Relaxed structures: GeSi3C3Sn

One point defect at a time was put into GeSi3C3Sn: C vacancy (site 1 of 6); Si vacancy (site 6 of 6); Sn interstitial. The perfect cell has 32 atoms. Its lattice was held, and the atoms relaxed.

A neutral C vacancy (site 1 of 6) in GeSi3C3Sn (P1), 32-atom cell, relaxed in r2SCAN:
31
Lattice="-0.0018 6.63 -0.0017 1.5158 -3.3139 -5.7511 -11.6097 -1.6543 -0.0064" pbc="T T T"
Sn -8.065 1.66 -5.25
Sn -8.152 -1.657 -5.122
Ge -1.675 -0.038 -4.548
Ge -1.65 3.354 -4.545
C -4.828 1.662 -4.127
C -7.608 -3.324 -3.912
C -4.851 -1.658 -3.861
C -7.605 0.012 -3.918
Si 0.582 -0.002 -3.931
Si 0.615 3.32 -3.923
Si -5.714 -0.007 -3.602
Si -2.936 1.663 -3.613
Si -5.719 3.326 -3.602
Si -3.013 -1.66 -3.533
C -10.634 0.004 -2.876
C -10.638 3.319 -2.871
Si -8.741 -0.117 -2.419
Si -8.745 3.439 -2.415
C -2.186 1.657 -1.794
C -2.229 4.976 -1.746
C -8.448 -1.653 -1.384
Ge -5.236 0.408 -1.38
Ge -5.233 2.914 -1.378
Si -0.322 1.657 -1.215
Si -0.342 4.975 -1.196
Si -2.944 0.025 -1.096
Si -2.936 3.293 -1.097
Sn -7.668 1.66 -1.038
Sn -6.407 4.976 -0.529
C -0.091 0.002 -0.077
C -0.14 3.315 -0.083

A neutral C vacancy (site 1 of 6) in GeSi3C3Sn (P1), 32-atom cell, relaxed in PBEsol:
31
Lattice="0.0005 6.4947 -0.0008 1.5012 -3.2465 -5.7707 -11.6632 -1.6246 -0.0478" pbc="T T T"
Sn -8.135 1.625 -5.293
Sn -8.261 -1.627 -5.171
Ge -1.688 -0.038 -4.626
Ge -1.661 3.282 -4.626
C -4.889 1.626 -4.154
C -7.677 -3.267 -3.916
C -4.896 -1.627 -3.904
C -7.674 0.017 -3.922
Si 0.566 -0.001 -3.946
Si 0.603 3.251 -3.945
Si -5.785 -0.005 -3.625
Si -3.005 1.628 -3.621
Si -5.789 3.251 -3.622
Si -3.072 -1.629 -3.55
C -10.703 -0.001 -2.928
C -10.706 3.248 -2.922
Si -8.825 -0.077 -2.432
Si -8.828 3.325 -2.429
C -2.152 1.62 -1.855
C -2.168 4.874 -1.816
C -8.508 -1.623 -1.395
Ge -5.207 0.385 -1.403
Ge -5.195 2.864 -1.399
Si -2.914 0.006 -1.171
Si -0.311 1.623 -1.231
Si -2.895 3.241 -1.166
Si -0.323 4.873 -1.216
Sn -7.65 1.625 -0.952
Sn -6.468 4.87 -0.538
C -0.094 0.003 -0.081
C -0.177 3.247 -0.083

A neutral Si vacancy (site 6 of 6) in GeSi3C3Sn (P1), 32-atom cell, relaxed in r2SCAN:
31
Lattice="-0.0018 6.63 -0.0017 1.5158 -3.3139 -5.7511 -11.6097 -1.6543 -0.0064" pbc="T T T"
Sn -8.183 -1.678 -5.216
Sn -8.179 1.678 -5.216
Ge -1.67 0.023 -4.56
Ge -1.685 3.294 -4.551
C -7.51 -3.313 -4.096
C -4.839 -1.628 -4.071
C -4.856 1.631 -4.075
C -7.664 -0.001 -3.94
Si 0.575 -0.033 -3.896
Si 0.566 3.352 -3.892
Si -5.782 3.318 -3.716
Si -2.959 -1.643 -3.597
Si -5.799 0.001 -3.605
Si -2.987 1.645 -3.596
C 0.671 -1.652 -2.909
C -10.695 0.004 -2.888
Si -8.832 0.002 -2.389
C -2.212 1.656 -1.797
C -2.25 4.975 -1.782
Ge -5.095 3.305 -1.564
Ge -5.107 0.02 -1.461
C -8.544 -1.421 -1.25
C -8.554 1.426 -1.253
Si -0.346 4.975 -1.261
Si -0.334 1.658 -1.22
Si -2.875 0.002 -1.074
Si -2.874 3.314 -1.084
Sn -6.652 1.696 -0.471
Sn -6.634 4.945 -0.482
C -0.178 0.01 -0.088
C -0.179 3.306 -0.092

A neutral Si vacancy (site 6 of 6) in GeSi3C3Sn (P1), 32-atom cell, relaxed in PBEsol:
31
Lattice="0.0005 6.4947 -0.0008 1.5012 -3.2465 -5.7707 -11.6632 -1.6246 -0.0478" pbc="T T T"
Sn -8.256 -1.649 -5.27
Sn -8.235 1.64 -5.278
Ge -1.681 0.035 -4.595
Ge -1.69 3.21 -4.592
C -7.594 -3.249 -4.099
C -4.893 -1.6 -4.08
C -4.915 1.599 -4.106
C -7.721 -0.005 -3.975
Si 0.572 -0.031 -3.918
Si 0.569 3.276 -3.917
Si -5.854 3.247 -3.734
Si -3.015 -1.614 -3.61
Si -5.863 0.001 -3.622
Si -3.06 1.612 -3.6
C 0.677 -1.623 -2.925
C -10.744 -0.003 -2.942
Si -8.881 -0.004 -2.438
C -2.192 1.62 -1.843
C -2.238 4.872 -1.828
Ge -5.082 3.213 -1.593
Ge -5.114 0.052 -1.478
C -8.582 -1.417 -1.288
C -8.614 1.418 -1.29
Si -0.335 4.872 -1.279
Si -0.322 1.62 -1.241
Si -2.862 0.003 -1.101
Si -2.85 3.243 -1.103
Sn -6.724 1.677 -0.46
Sn -6.667 4.838 -0.495
C -0.181 0.004 -0.099
C -0.191 3.24 -0.103

A neutral Sn interstitial in GeSi3C3Sn (P1), 32-atom cell, relaxed in r2SCAN:
33
Lattice="-0.0018 6.63 -0.0017 1.5158 -3.3139 -5.7511 -11.6097 -1.6543 -0.0064" pbc="T T T"
C 1.486 0.001 -5.642
C -10.106 1.652 -5.648
Sn -3.216 -1.657 -5.37
Sn -8.024 -1.655 -5.27
Sn -8.028 1.661 -5.247
C -5.373 -1.655 -4.979
C -5.12 1.663 -4.658
Si -5.83 -3.261 -4.092
Si -5.827 -0.048 -4.093
Ge -1.813 0.224 -4.066
Ge -1.782 3.103 -4.059
C -7.69 -3.309 -3.928
C -7.685 0.001 -3.927
Si 0.54 0.022 -3.866
Si 0.578 3.281 -3.831
Si -3.575 1.667 -3.527
C -10.787 -3.284 -2.856
Si -2.656 -1.65 -2.824
C -10.744 -0.036 -2.83
Si -8.928 -0.017 -2.453
Si -8.945 3.338 -2.466
Ge -4.628 -0.12 -2.099
Ge -4.614 3.469 -2.111
C -8.828 1.669 -1.581
C -8.583 -1.66 -1.496
Sn -6.713 1.676 -1.513
C -2.065 1.649 -1.098
C -1.978 4.97 -1.137
Sn -6.466 4.973 -1.011
Si -0.286 1.649 -0.931
Si -0.188 4.971 -0.948
Si -2.762 0.008 -0.646
Si -2.754 3.295 -0.649

A neutral Sn interstitial in GeSi3C3Sn (P1), 32-atom cell, relaxed in PBEsol:
33
Lattice="0.0005 6.4947 -0.0008 1.5012 -3.2465 -5.7707 -11.6632 -1.6246 -0.0478" pbc="T T T"
C 1.466 -0.005 -5.675
C -10.176 1.622 -5.72
Sn -3.285 -1.626 -5.433
Sn -8.097 -1.625 -5.293
Sn -8.106 1.628 -5.257
C -5.44 -1.624 -5.023
C -5.18 1.622 -4.632
Ge -1.786 0.286 -4.16
Ge -1.745 2.968 -4.154
Si -5.892 -3.19 -4.086
Si -5.892 -0.06 -4.082
C -7.753 -3.239 -3.911
C -7.755 -0.005 -3.915
Si 0.552 0.019 -3.901
Si 0.596 3.218 -3.863
Si -3.642 1.627 -3.477
C -10.843 -3.22 -2.911
Si -2.611 -1.627 -2.928
C -10.803 -0.038 -2.872
Si -8.995 -0.021 -2.454
Si -9.012 3.273 -2.47
Ge -4.675 -0.197 -2.076
Ge -4.626 3.471 -2.117
C -8.899 1.634 -1.568
Sn -6.776 1.651 -1.56
C -8.661 -1.625 -1.473
C -2.066 1.618 -1.253
C -1.936 4.872 -1.242
Si -0.271 1.617 -0.988
Sn -6.557 4.845 -0.964
Si -0.151 4.87 -0.989
Si -2.737 -0.001 -0.708
Si -2.727 3.242 -0.705
